Relaxed structures: PbTi2GeO6

In PbTi2GeO6, every Ti atom was replaced by Mn or Co. Each began in the structure of PbTi2GeO6, and the atoms and the lattice relaxed within its symmetry.

PbCo2GeO6 (P4mm), held on the lattice of PbTi2GeO6, spin-polarized, relaxed in rev-vdW-DF2 (VASP):
{"group": "P4mm", "cell": {"a": 3.807, "c": 8.986}, "sites": [["Co", "1b", 0.5, 0.5, 0.2881], ["Co", "1b", 0.5, 0.5, 0.7976], ["Ge", "1a", 0, 0, 0.1089], ["O", "1b", 0.5, 0.5, 0.4822], ["O", "1b", 0.5, 0.5, 0.9852], ["O", "2c", 0, 0.5, 0.2268], ["O", "2c", 0, 0.5, 0.7467], ["Pb", "1a", 0, 0, 0.5813]]}
